Relaxed structures: Sn5Ge2Si3

In Sn5Ge2Si3, every Ge atom was replaced by C or Pb. Each began in the structure of Sn5Ge2Si3, and the atoms and the lattice relaxed within its symmetry.

Sn5Ge2Si3 (Imm2), relaxed in PBEsol (VASP):
{"group": "Imm2", "cell": {"a": 4.228, "b": 4.272, "c": 30.364}, "sites": [["Ge", "2a", 0, 0, 0.7609], ["Ge", "2b", 0, 0.5, 0.3056], ["Si", "2a", 0, 0, 0.9457], ["Si", "2b", 0, 0.5, 0.4859], ["Si", "2b", 0, 0.5, 0.9062], ["Sn", "2a", 0, 0, 0.1509], ["Sn", "2a", 0, 0, 0.3566], ["Sn", "2a", 0, 0, 0.5345], ["Sn", "2b", 0, 0.5, 0.0937], ["Sn", "2b", 0, 0.5, 0.71]]}

Sn5Ge2Si3 (Imm2), relaxed in vdW-DF2 (VASP):
{"group": "Imm2", "cell": {"a": 4.391, "b": 4.442, "c": 32.026}, "sites": [["Ge", "2a", 0, 0, 0.3063], ["Ge", "2b", 0, 0.5, 0.761], ["Si", "2a", 0, 0, 0.4858], ["Si", "2a", 0, 0, 0.9063], ["Si", "2b", 0, 0.5, 0.9457], ["Sn", "2a", 0, 0, 0.0933], ["Sn", "2a", 0, 0, 0.7099], ["Sn", "2b", 0, 0.5, 0.1504], ["Sn", "2b", 0, 0.5, 0.3573], ["Sn", "2b", 0, 0.5, 0.5341]]}

Sn5C2Si3 (Imm2), unstable to distortion according to a learned potential, relaxed in PBEsol (VASP):
{"group": "Imm2", "cell": {"a": 3.856, "b": 3.957, "c": 29.609}, "sites": [["C", "2a", 0, 0, 0.7273], ["C", "2b", 0, 0.5, 0.7037], ["Si", "2a", 0, 0, 0.5643], ["Si", "2b", 0, 0.5, 0.1094], ["Si", "2b", 0, 0.5, 0.5201], ["Sn", "2a", 0, 0, 0.1643], ["Sn", "2a", 0, 0, 0.3325], ["Sn", "2a", 0, 0, 0.9646], ["Sn", "2b", 0, 0.5, 0.2645], ["Sn", "2b", 0, 0.5, 0.8992]]}

Sn5C2Si3 (Imm2), unstable to distortion according to a learned potential, relaxed in vdW-DF2 (VASP):
{"group": "Imm2", "cell": {"a": 3.985, "b": 4.173, "c": 30.968}, "sites": [["C", "2a", 0, 0, 0.7277], ["C", "2b", 0, 0.5, 0.7002], ["Si", "2a", 0, 0, 0.5643], ["Si", "2b", 0, 0.5, 0.108], ["Si", "2b", 0, 0.5, 0.5213], ["Sn", "2a", 0, 0, 0.161], ["Sn", "2a", 0, 0, 0.3338], ["Sn", "2a", 0, 0, 0.9666], ["Sn", "2b", 0, 0.5, 0.2656], ["Sn", "2b", 0, 0.5, 0.9015]]}

Sn5Pb2Si3 (Imm2), relaxed in PBEsol (VASP):
{"group": "Imm2", "cell": {"a": 4.349, "b": 4.429, "c": 31.939}, "sites": [["Pb", "2a", 0, 0, 0.3147], ["Pb", "2b", 0, 0.5, 0.7518], ["Si", "2a", 0, 0, 0.4879], ["Si", "2a", 0, 0, 0.9175], ["Si", "2b", 0, 0.5, 0.952], ["Sn", "2a", 0, 0, 0.0869], ["Sn", "2a", 0, 0, 0.6951], ["Sn", "2b", 0, 0.5, 0.1401], ["Sn", "2b", 0, 0.5, 0.3718], ["Sn", "2b", 0, 0.5, 0.5322]]}

Sn5Pb2Si3 (Imm2), relaxed in vdW-DF2 (VASP):
{"group": "Imm2", "cell": {"a": 4.513, "b": 4.549, "c": 34.517}, "sites": [["Pb", "2a", 0, 0, 0.3145], ["Pb", "2b", 0, 0.5, 0.7513], ["Si", "2a", 0, 0, 0.4891], ["Si", "2a", 0, 0, 0.9171], ["Si", "2b", 0, 0.5, 0.953], ["Sn", "2a", 0, 0, 0.0865], ["Sn", "2a", 0, 0, 0.6934], ["Sn", "2b", 0, 0.5, 0.1395], ["Sn", "2b", 0, 0.5, 0.3723], ["Sn", "2b", 0, 0.5, 0.5332]]}

Sn5Pb2Si3 (Imm2), held on the lattice of Sn5Ge2Si3, relaxed in r2SCAN (VASP):
{"group": "Imm2", "cell": {"a": 4.251, "b": 4.271, "c": 30.492}, "sites": [["Pb", "2a", 0, 0, 0.753], ["Pb", "2b", 0, 0.5, 0.314], ["Si", "2a", 0, 0, 0.9516], ["Si", "2b", 0, 0.5, 0.4869], ["Si", "2b", 0, 0.5, 0.9168], ["Sn", "2a", 0, 0, 0.1412], ["Sn", "2a", 0, 0, 0.3714], ["Sn", "2a", 0, 0, 0.5321], ["Sn", "2b", 0, 0.5, 0.087], ["Sn", "2b", 0, 0.5, 0.696]]}

Sn5Pb2Si3 (Imm2), held on the lattice of Sn5Ge2Si3, relaxed in PBEsol (VASP):
{"group": "Imm2", "cell": {"a": 4.228, "b": 4.272, "c": 30.364}, "sites": [["Pb", "2a", 0, 0, 0.315], ["Pb", "2b", 0, 0.5, 0.7531], ["Si", "2a", 0, 0, 0.4861], ["Si", "2a", 0, 0, 0.9183], ["Si", "2b", 0, 0.5, 0.9515], ["Sn", "2a", 0, 0, 0.0863], ["Sn", "2a", 0, 0, 0.6958], ["Sn", "2b", 0, 0.5, 0.1404], ["Sn", "2b", 0, 0.5, 0.3727], ["Sn", "2b", 0, 0.5, 0.5308]]}

Sn5Pb2Si3 (Imm2), held on the lattice of Sn5Ge2Si3, relaxed in vdW-DF2 (VASP):
{"group": "Imm2", "cell": {"a": 4.391, "b": 4.443, "c": 32.028}, "sites": [["Pb", "2a", 0, 0, 0.7521], ["Pb", "2b", 0, 0.5, 0.3148], ["Si", "2a", 0, 0, 0.9521], ["Si", "2b", 0, 0.5, 0.4875], ["Si", "2b", 0, 0.5, 0.9177], ["Sn", "2a", 0, 0, 0.14], ["Sn", "2a", 0, 0, 0.3723], ["Sn", "2a", 0, 0, 0.5319], ["Sn", "2b", 0, 0.5, 0.0865], ["Sn", "2b", 0, 0.5, 0.6949]]}
